Relaxed structures: MgLa2Y

In MgLa2Y, every La atom was replaced by Pr or Sm. Each began in the structure of MgLa2Y, and the atoms and the lattice relaxed within its symmetry.

MgLa2Y (P4mm), relaxed in PBEsol (our DFT code):
{"group": "P4mm", "cell": {"a": 3.665, "c": 9.141}, "sites": [["La", "1a", 0, 0, 0.0074], ["La", "1b", 0.5, 0.5, 0.2789], ["Mg", "1b", 0.5, 0.5, 0.7636], ["Y", "1a", 0, 0, 0.546]]}

MgLa2Y (P4mm), relaxed in PBEsol+U (VASP):
{"group": "P4mm", "cell": {"a": 3.665, "c": 9.145}, "sites": [["La", "1a", 0, 0, 0.0068], ["La", "1b", 0.5, 0.5, 0.2795], ["Mg", "1b", 0.5, 0.5, 0.7634], ["Y", "1a", 0, 0, 0.5462]]}

MgLa2Y (P4mm), relaxed in GAM (VASP):
{"group": "P4mm", "cell": {"a": 3.841, "c": 9.237}, "sites": [["La", "1a", 0, 0, 0.989], ["La", "1b", 0.5, 0.5, 0.287], ["Mg", "1b", 0.5, 0.5, 0.7578], ["Y", "1a", 0, 0, 0.5621]]}

MgLa2Y (P4mm), relaxed in OFR2 (VASP):
{"group": "P4mm", "cell": {"a": 3.726, "c": 9.107}, "sites": [["La", "1a", 0, 0, 0.002], ["La", "1b", 0.5, 0.5, 0.2791], ["Mg", "1b", 0.5, 0.5, 0.7633], ["Y", "1a", 0, 0, 0.5515]]}

MgSm2Y (P4mm), spin-polarized, relaxed in HSE06 (our DFT code):
{"group": "P4mm", "cell": {"a": 3.946, "c": 9.698}, "sites": [["Mg", "1b", 0.5, 0.5, 0.7496], ["Sm", "1a", 0, 0, 0.9746], ["Sm", "1b", 0.5, 0.5, 0.3039], ["Y", "1a", 0, 0, 0.5679]]}
